Relaxed structures: In6N5P

Biaxial strain was applied to In6N5P in the (0001) plane. Positive strain is tensile. Indices refer to the conventional cell of the ordered crystal (P3m1). The atoms and the rest of the lattice relaxed, so that the only stress is the imposed one.

In6N5P (P3m1), -1.6% biaxial strain in the (0001) plane, relaxed in r2SCAN (VASP):
{"group": "P3m1", "cell": {"a": 3.575, "c": 18.125}, "sites": [["In", "1b", "1/3", "2/3", 0.3482], ["In", "1b", "1/3", "2/3", 0.663], ["In", "1b", "1/3", "2/3", 0.9779], ["In", "1c", "2/3", "1/3", 0.1905], ["In", "1c", "2/3", "1/3", 0.5058], ["In", "1c", "2/3", "1/3", 0.82], ["N", "1b", "1/3", "2/3", 0.4673], ["N", "1b", "1/3", "2/3", 0.7832], ["N", "1c", "2/3", "1/3", 0.3088], ["N", "1c", "2/3", "1/3", 0.6255], ["N", "1c", "2/3", "1/3", 0.9405], ["P", "1b", "1/3", "2/3", 0.1193]]}

In6N5P (P3m1), -1.6% biaxial strain in the (0001) plane, relaxed in PBEsol (VASP):
{"group": "P3m1", "cell": {"a": 3.558, "c": 18.111}, "sites": [["In", "1b", "1/3", "2/3", 0.3485], ["In", "1b", "1/3", "2/3", 0.6631], ["In", "1b", "1/3", "2/3", 0.9776], ["In", "1c", "2/3", "1/3", 0.1911], ["In", "1c", "2/3", "1/3", 0.506], ["In", "1c", "2/3", "1/3", 0.82], ["N", "1b", "1/3", "2/3", 0.4673], ["N", "1b", "1/3", "2/3", 0.783], ["N", "1c", "2/3", "1/3", 0.309], ["N", "1c", "2/3", "1/3", 0.6253], ["N", "1c", "2/3", "1/3", 0.9403], ["P", "1b", "1/3", "2/3", 0.1188]]}

In6N5P (P3m1), -0.8% biaxial strain in the (0001) plane, relaxed in r2SCAN (VASP):
{"group": "P3m1", "cell": {"a": 3.604, "c": 18.021}, "sites": [["In", "1b", "1/3", "2/3", 0.3479], ["In", "1b", "1/3", "2/3", 0.6626], ["In", "1b", "1/3", "2/3", 0.9772], ["In", "1c", "2/3", "1/3", 0.1901], ["In", "1c", "2/3", "1/3", 0.5054], ["In", "1c", "2/3", "1/3", 0.8195], ["N", "1b", "1/3", "2/3", 0.4679], ["N", "1b", "1/3", "2/3", 0.7836], ["N", "1c", "2/3", "1/3", 0.3094], ["N", "1c", "2/3", "1/3", 0.626], ["N", "1c", "2/3", "1/3", 0.9407], ["P", "1b", "1/3", "2/3", 0.1197]]}

In6N5P (P3m1), -0.8% biaxial strain in the (0001) plane, relaxed in PBEsol (VASP):
{"group": "P3m1", "cell": {"a": 3.586, "c": 18.002}, "sites": [["In", "1b", "1/3", "2/3", 0.3481], ["In", "1b", "1/3", "2/3", 0.6626], ["In", "1b", "1/3", "2/3", 0.977], ["In", "1c", "2/3", "1/3", 0.1907], ["In", "1c", "2/3", "1/3", 0.5056], ["In", "1c", "2/3", "1/3", 0.8194], ["N", "1b", "1/3", "2/3", 0.4678], ["N", "1b", "1/3", "2/3", 0.7834], ["N", "1c", "2/3", "1/3", 0.3096], ["N", "1c", "2/3", "1/3", 0.6259], ["N", "1c", "2/3", "1/3", 0.9406], ["P", "1b", "1/3", "2/3", 0.1193]]}

In6N5P (P3m1), +0.8% biaxial strain in the (0001) plane, relaxed in r2SCAN (VASP):
{"group": "P3m1", "cell": {"a": 3.662, "c": 17.805}, "sites": [["In", "1b", "1/3", "2/3", 0.3473], ["In", "1b", "1/3", "2/3", 0.6617], ["In", "1b", "1/3", "2/3", 0.9759], ["In", "1c", "2/3", "1/3", 0.1893], ["In", "1c", "2/3", "1/3", 0.5047], ["In", "1c", "2/3", "1/3", 0.8183], ["N", "1b", "1/3", "2/3", 0.4691], ["N", "1b", "1/3", "2/3", 0.7843], ["N", "1c", "2/3", "1/3", 0.3107], ["N", "1c", "2/3", "1/3", 0.627], ["N", "1c", "2/3", "1/3", 0.9412], ["P", "1b", "1/3", "2/3", 0.1206]]}

In6N5P (P3m1), +0.8% biaxial strain in the (0001) plane, relaxed in PBEsol (VASP):
{"group": "P3m1", "cell": {"a": 3.644, "c": 17.784}, "sites": [["In", "1b", "1/3", "2/3", 0.3475], ["In", "1b", "1/3", "2/3", 0.6617], ["In", "1b", "1/3", "2/3", 0.9757], ["In", "1c", "2/3", "1/3", 0.1899], ["In", "1c", "2/3", "1/3", 0.5048], ["In", "1c", "2/3", "1/3", 0.8183], ["N", "1b", "1/3", "2/3", 0.469], ["N", "1b", "1/3", "2/3", 0.7842], ["N", "1c", "2/3", "1/3", 0.3108], ["N", "1c", "2/3", "1/3", 0.6269], ["N", "1c", "2/3", "1/3", 0.941], ["P", "1b", "1/3", "2/3", 0.1201]]}

In6N5P (P3m1), +1.6% biaxial strain in the (0001) plane, relaxed in r2SCAN (VASP):
{"group": "P3m1", "cell": {"a": 3.691, "c": 17.694}, "sites": [["In", "1b", "1/3", "2/3", 0.3469], ["In", "1b", "1/3", "2/3", 0.6612], ["In", "1b", "1/3", "2/3", 0.9753], ["In", "1c", "2/3", "1/3", 0.1889], ["In", "1c", "2/3", "1/3", 0.5043], ["In", "1c", "2/3", "1/3", 0.8177], ["N", "1b", "1/3", "2/3", 0.4697], ["N", "1b", "1/3", "2/3", 0.7847], ["N", "1c", "2/3", "1/3", 0.3113], ["N", "1c", "2/3", "1/3", 0.6275], ["N", "1c", "2/3", "1/3", 0.9413], ["P", "1b", "1/3", "2/3", 0.1211]]}

In6N5P (P3m1), +1.6% biaxial strain in the (0001) plane, relaxed in PBEsol (VASP):
{"group": "P3m1", "cell": {"a": 3.673, "c": 17.675}, "sites": [["In", "1b", "1/3", "2/3", 0.3472], ["In", "1b", "1/3", "2/3", 0.6613], ["In", "1b", "1/3", "2/3", 0.975], ["In", "1c", "2/3", "1/3", 0.1895], ["In", "1c", "2/3", "1/3", 0.5045], ["In", "1c", "2/3", "1/3", 0.8177], ["N", "1b", "1/3", "2/3", 0.4696], ["N", "1b", "1/3", "2/3", 0.7846], ["N", "1c", "2/3", "1/3", 0.3114], ["N", "1c", "2/3", "1/3", 0.6274], ["N", "1c", "2/3", "1/3", 0.9412], ["P", "1b", "1/3", "2/3", 0.1206]]}

In6N5P (P3m1), +1.6% biaxial strain in the (0001) plane, other dimensions held, relaxed in r2SCAN (VASP):
{"group": "P3m1", "cell": {"a": 3.691, "c": 17.914}, "sites": [["In", "1b", "1/3", "2/3", 0.3473], ["In", "1b", "1/3", "2/3", 0.6616], ["In", "1b", "1/3", "2/3", 0.9759], ["In", "1c", "2/3", "1/3", 0.1893], ["In", "1c", "2/3", "1/3", 0.5047], ["In", "1c", "2/3", "1/3", 0.8183], ["N", "1b", "1/3", "2/3", 0.469], ["N", "1b", "1/3", "2/3", 0.7842], ["N", "1c", "2/3", "1/3", 0.3106], ["N", "1c", "2/3", "1/3", 0.6269], ["N", "1c", "2/3", "1/3", 0.9411], ["P", "1b", "1/3", "2/3", 0.1212]]}

In6N5P (P3m1), +1.6% biaxial strain in the (0001) plane, other dimensions held, relaxed in PBEsol (VASP):
{"group": "P3m1", "cell": {"a": 3.673, "c": 17.892}, "sites": [["In", "1b", "1/3", "2/3", 0.3475], ["In", "1b", "1/3", "2/3", 0.6617], ["In", "1b", "1/3", "2/3", 0.9756], ["In", "1c", "2/3", "1/3", 0.1899], ["In", "1c", "2/3", "1/3", 0.5048], ["In", "1c", "2/3", "1/3", 0.8182], ["N", "1b", "1/3", "2/3", 0.469], ["N", "1b", "1/3", "2/3", 0.7841], ["N", "1c", "2/3", "1/3", 0.3107], ["N", "1c", "2/3", "1/3", 0.6268], ["N", "1c", "2/3", "1/3", 0.941], ["P", "1b", "1/3", "2/3", 0.1207]]}
